Relaxed structures: CsO3

Films of CsO3 were cut with (001), (010) or (100) faces. Each has the bulk's composition, and bare surfaces. The in-plane lattice was held at the bulk's, and all atoms relaxed.

CsO3 (P21/c), relaxed in PBEsol:
{"group": "P2_1/c", "cell": {"a": 6.878, "b": 6.011, "c": 9.157, "beta": 122.36}, "sites": [["Cs", "4e", 0.233, 0.7432, 0.5866], ["O", "4e", 0.0926, 0.0829, 0.2896], ["O", "4e", 0.2811, 0.2057, 0.3917], ["O", "4e", 0.3141, 0.2487, 0.5487]]}

The (001) surface of CsO3 (P21/c), 7.7 Å film, relaxed in PBEsol:
16
Lattice="6.8776 0 0 0 6.0115 0 0 0 20.12" pbc="T T F"
O 0.539 0.191 6.943
Cs 3.446 1.516 7.083
O 3.029 4.554 7.492
O 0.52 1.248 7.726
O 1.937 4.831 8.257
O 6.204 1.442 8.405
Cs 5.749 4.466 8.98
O 2.144 5.798 9.154
O 4.252 2.793 10.966
Cs 0.648 1.46 11.14
O 0.192 4.448 11.715
O 4.459 1.825 11.863
O 5.876 4.254 12.394
O 3.368 1.548 12.628
Cs 2.951 4.521 13.037
O 5.857 3.196 13.177

The (010) surface of CsO3 (P21/c), 9.0 Å film, relaxed in PBEsol:
24
Lattice="6.8776 -0.0018 0 -1.9738 7.7358 0 0 0 21.0248" pbc="T T F"
O 3.7 5.389 6.968
O 4.87 4.816 7.163
Cs 5.803 0.64 7.407
O 4.816 3.5 7.495
O 0.161 7.421 7.672
Cs 0.994 4.578 7.836
O 2.528 0.955 7.871
O 1.613 1.7 8.541
O 3.362 6.044 9.328
O 2.441 6.713 10.045
O 4.701 0.306 10.203
Cs 3.735 3.228 10.348
Cs -0.691 7.097 10.677
O 0.275 4.175 10.822
O -0.011 2.846 10.98
O 0.91 2.177 11.697
O 4.065 5.567 12.484
Cs 5.419 0.709 13.189
O 4.98 4.822 13.154
O 4.586 3.552 13.353
O 0.39 7.369 13.53
Cs 1.378 4.509 13.618
O 2.418 0.949 13.862
O 1.248 1.522 14.057

The (100) surface of CsO3 (P21/c), 11.6 Å film, relaxed in PBEsol:
32
Lattice="9.1576 0 0 0 6.0115 0 0 0 22.4524" pbc="T T F"
O 2.851 4.47 6.737
O 7.43 4.547 6.737
Cs 3.684 1.443 6.952
Cs 8.263 1.563 6.952
O 1.578 4.145 7.048
O 6.157 4.872 7.048
O 1.486 3.178 7.99
O 6.065 5.839 7.99
O 1.407 0.792 8.785
O 5.986 2.214 8.785
Cs 3.82 4.541 9.721
Cs 8.398 4.477 9.721
O 1.139 1.458 9.91
O 5.718 1.548 9.91
O 4.388 1.493 10.196
O 8.967 1.513 10.196
O 2.086 4.498 12.257
O 6.665 4.519 12.257
O 5.336 4.464 12.542
O 0.757 4.554 12.542
Cs 2.655 1.535 12.731
Cs 7.234 1.471 12.731
O 5.068 3.798 13.667
O 0.489 5.219 13.667
O 4.988 0.173 14.463
O 0.41 2.833 14.463
O 4.897 1.14 15.405
O 0.318 1.866 15.405
Cs 2.791 4.448 15.5
Cs 7.369 4.569 15.5
O 3.624 1.464 15.715
O 8.202 1.542 15.715
